Relaxed structures: TaNbW2

Biaxial strain was applied to TaNbW2 in the (001) plane. Positive strain is tensile. Indices refer to the conventional cell of the ordered crystal (Pmmm). On the tetragonal axes of the simpler crystal in which Nb and W aren't told apart, (001) is of the type {100}. The atoms and the rest of the lattice relaxed, so that the only stress is the imposed one.

TaNbW2 (Pmmm), relaxed in SG4 (VASP):
{"group": "Pmmm", "cell": {"a": 3.207, "b": 4.529, "c": 4.549}, "sites": [["Nb", "1d", 0.5, 0, 0.5], ["Ta", "1a", 0, 0, 0], ["W", "1f", 0.5, 0.5, 0], ["W", "1g", 0, 0.5, 0.5]]}

TaNbW2 (Pmmm), relaxed in vdW-DF-cx (SIESTA):
{"group": "Pmmm", "cell": {"a": 3.214, "b": 4.536, "c": 4.56}, "sites": [["Nb", "1d", 0.5, 0, 0.5], ["Ta", "1a", 0, 0, 0], ["W", "1f", 0.5, 0.5, 0], ["W", "1g", 0, 0.5, 0.5]]}

TaNbW2 (Pmmm), -1.5% biaxial strain in the (001) plane, relaxed in r2SCAN (VASP):
{"group": "Pmmm", "cell": {"a": 3.18, "b": 4.48, "c": 4.661}, "sites": [["Nb", "1d", 0.5, 0, 0.5], ["Ta", "1a", 0, 0, 0], ["W", "1f", 0.5, 0.5, 0], ["W", "1g", 0, 0.5, 0.5]]}

TaNbW2 (Pmmm), -1.5% biaxial strain in the (001) plane, relaxed in PBEsol (VASP):
{"group": "Pmmm", "cell": {"a": 3.156, "b": 4.457, "c": 4.621}, "sites": [["Nb", "1d", 0.5, 0, 0.5], ["Ta", "1a", 0, 0, 0], ["W", "1f", 0.5, 0.5, 0], ["W", "1g", 0, 0.5, 0.5]]}

TaNbW2 (Pmmm), -1.5% biaxial strain in the (001) plane, relaxed in SG4 (VASP):
{"group": "Pmmm", "cell": {"a": 3.159, "b": 4.461, "c": 4.624}, "sites": [["Nb", "1d", 0.5, 0, 0.5], ["Ta", "1a", 0, 0, 0], ["W", "1f", 0.5, 0.5, 0], ["W", "1g", 0, 0.5, 0.5]]}

TaNbW2 (Pmmm), -1.5% biaxial strain in the (001) plane, relaxed in vdW-DF-cx (SIESTA):
{"group": "Pmmm", "cell": {"a": 3.166, "b": 4.468, "c": 4.635}, "sites": [["Nb", "1d", 0.5, 0, 0.5], ["Ta", "1a", 0, 0, 0], ["W", "1f", 0.5, 0.5, 0], ["W", "1g", 0, 0.5, 0.5]]}

TaNbW2 (Pmmm), +1.5% biaxial strain in the (001) plane, relaxed in r2SCAN (VASP):
{"group": "Pmmm", "cell": {"a": 3.277, "b": 4.496, "c": 4.617}, "sites": [["Nb", "1f", 0.5, 0.5, 0], ["Ta", "1a", 0, 0, 0], ["W", "1d", 0.5, 0, 0.5], ["W", "1g", 0, 0.5, 0.5]]}

TaNbW2 (Pmmm), +1.5% biaxial strain in the (001) plane, relaxed in PBEsol (VASP):
{"group": "Pmmm", "cell": {"a": 3.252, "b": 4.467, "c": 4.593}, "sites": [["Nb", "1f", 0.5, 0.5, 0], ["Ta", "1a", 0, 0, 0], ["W", "1d", 0.5, 0, 0.5], ["W", "1g", 0, 0.5, 0.5]]}

TaNbW2 (Pmmm), +1.5% biaxial strain in the (001) plane, relaxed in SG4 (VASP):
{"group": "Pmmm", "cell": {"a": 3.256, "b": 4.47, "c": 4.596}, "sites": [["Nb", "1f", 0.5, 0.5, 0], ["Ta", "1a", 0, 0, 0], ["W", "1d", 0.5, 0, 0.5], ["W", "1g", 0, 0.5, 0.5]]}

TaNbW2 (Pmmm), +1.5% biaxial strain in the (001) plane, relaxed in vdW-DF-cx (SIESTA):
{"group": "Pmmm", "cell": {"a": 3.262, "b": 4.48, "c": 4.604}, "sites": [["Nb", "1f", 0.5, 0.5, 0], ["Ta", "1a", 0, 0, 0], ["W", "1d", 0.5, 0, 0.5], ["W", "1g", 0, 0.5, 0.5]]}

TaNbW2 (Pmmm), +3% biaxial strain in the (001) plane, relaxed in r2SCAN (VASP):
{"group": "Pmmm", "cell": {"a": 3.326, "b": 4.427, "c": 4.685}, "sites": [["Nb", "1f", 0.5, 0.5, 0], ["Ta", "1a", 0, 0, 0], ["W", "1d", 0.5, 0, 0.5], ["W", "1g", 0, 0.5, 0.5]]}

TaNbW2 (Pmmm), +3% biaxial strain in the (001) plane, relaxed in PBEsol (VASP):
{"group": "Pmmm", "cell": {"a": 3.3, "b": 4.403, "c": 4.661}, "sites": [["Nb", "1f", 0.5, 0.5, 0], ["Ta", "1a", 0, 0, 0], ["W", "1d", 0.5, 0, 0.5], ["W", "1g", 0, 0.5, 0.5]]}

TaNbW2 (Pmmm), +3% biaxial strain in the (001) plane, relaxed in SG4 (VASP):
{"group": "Pmmm", "cell": {"a": 3.304, "b": 4.406, "c": 4.664}, "sites": [["Nb", "1f", 0.5, 0.5, 0], ["Ta", "1a", 0, 0, 0], ["W", "1d", 0.5, 0, 0.5], ["W", "1g", 0, 0.5, 0.5]]}

TaNbW2 (Pmmm), +3% biaxial strain in the (001) plane, relaxed in vdW-DF-cx (SIESTA):
{"group": "Pmmm", "cell": {"a": 3.31, "b": 4.415, "c": 4.672}, "sites": [["Nb", "1f", 0.5, 0.5, 0], ["Ta", "1a", 0, 0, 0], ["W", "1d", 0.5, 0, 0.5], ["W", "1g", 0, 0.5, 0.5]]}

TaNbW2 (Pmmm), +3% biaxial strain in the (001) plane, other dimensions held, relaxed in r2SCAN (VASP):
{"group": "Pmmm", "cell": {"a": 3.326, "b": 4.58, "c": 4.685}, "sites": [["Nb", "1f", 0.5, 0.5, 0], ["Ta", "1a", 0, 0, 0], ["W", "1d", 0.5, 0, 0.5], ["W", "1g", 0, 0.5, 0.5]]}

TaNbW2 (Pmmm), +3% biaxial strain in the (001) plane, other dimensions held, relaxed in PBEsol (VASP):
{"group": "Pmmm", "cell": {"a": 3.3, "b": 4.546, "c": 4.661}, "sites": [["Nb", "1f", 0.5, 0.5, 0], ["Ta", "1a", 0, 0, 0], ["W", "1d", 0.5, 0, 0.5], ["W", "1g", 0, 0.5, 0.5]]}

TaNbW2 (Pmmm), +3% biaxial strain in the (001) plane, other dimensions held, relaxed in SG4 (VASP):
{"group": "Pmmm", "cell": {"a": 3.304, "b": 4.549, "c": 4.664}, "sites": [["Nb", "1f", 0.5, 0.5, 0], ["Ta", "1a", 0, 0, 0], ["W", "1d", 0.5, 0, 0.5], ["W", "1g", 0, 0.5, 0.5]]}

TaNbW2 (Pmmm), +3% biaxial strain in the (001) plane, other dimensions held, relaxed in vdW-DF-cx (SIESTA):
{"group": "Pmmm", "cell": {"a": 3.31, "b": 4.56, "c": 4.672}, "sites": [["Nb", "1f", 0.5, 0.5, 0], ["Ta", "1a", 0, 0, 0], ["W", "1d", 0.5, 0, 0.5], ["W", "1g", 0, 0.5, 0.5]]}
